Relaxed structures: SnSe2

Biaxial strain was applied to a sheet of SnSe2 in its plane. Positive strain is tensile. Only the atoms relaxed in the strained cells.

A sheet of SnSe2, -1.5% biaxial strain in its plane, relaxed in PBEsol (GPAW):
3
Lattice="3.7412 0 0 -1.8706 3.24 0 0 0 16.1962" pbc="T T F"
Se 0 0 6.494
Sn 1.871 1.08 8.099
Se 0 2.16 9.705
